AgCuSi (F-43m)

AgCuSi was modelled from AuCuSi (F-43m) by replacing Au by Ag.

The geometry is from r2SCAN (our DFT code, 500 eV cutoff) under symmetry constraints. Values from PBEsol (our DFT code) follow a separate relaxation.

Computing times, on virtual CPUs of a shared AMD EPYC server
Method | k-points | One run
r2SCAN (our DFT code) | 12×12×12 | 21 s on 1 CPU
PBEsol (our DFT code) | 12×12×12 | 15 s on 1 CPU
SCAN+rVV10 (VASP) | 12×12×12 | not given
r2SCAN+D3(BJ) (GPAW) | 12×12×12 | not given
HSE06 (our DFT code) | 10×10×10 | 31 s on 4 CPUs
HISS+SOC (our DFT code) | 10×10×10 | 90 s on 12 CPUs
One run is the wall time to compute the 3-atom cell from scratch, at fixed geometry with those k-points, plus any analysis of its bands, orbitals and charges, which differs between methods.

The plasma energy is the unscreened one, from the bands' slopes on the Fermi surface, which was sampled on a fine grid of its own, and not on the k-mesh. It is not the plasmon's energy, which is shifted by transitions between bands. Among metals that have been measured, Drude fits to optical data mostly come within 10% of such values for simple and noble metals. They are up to about 40% lower for transition metals and their compounds, and lower still for strongly correlated ones. The resistivity is only the part that phonons cause in a perfect, ordered crystal, by the Boltzmann equation with harmonic phonons and no thermal expansion. In tests, half of 74 compounds measured 1.1 to 2 times r2SCAN's value, or 1.2 to 2.1 times PBEsol's, in part from their defects. A quarter measured more, carbides often several times as much, and a few about a third less than was computed.

{"space_group": "F-43m (No. 216)", "abc_angstrom": [5.767, 5.767, 5.767], "angles": [90, 90, 90], "sites": [["Si", "4c", 0.25, 0.25, 0.25], ["Cu", "4a", 0, 0, 0], ["Ag", "4b", 0, 0, 0.5]]}

At 0 K, r2SCAN finds no imaginary vibration in a supercell of 192 atoms. In r2SCAN it is unstable against its elements.

Property | r2SCAN | PBEsol
Formation energy (eV/atom) | 0.242 | 0.168
Volume per atom (Å³) | 15.98 | 15.66
Resistivity from phonons at 300 K (mean over directions), in μΩ cm | 7.00 | 6.64
Drude plasma energy (mean over directions), in eV | 8.79 | 8.74

It has no band gap in r2SCAN. It has none in HSE06 or HISS+SOC either.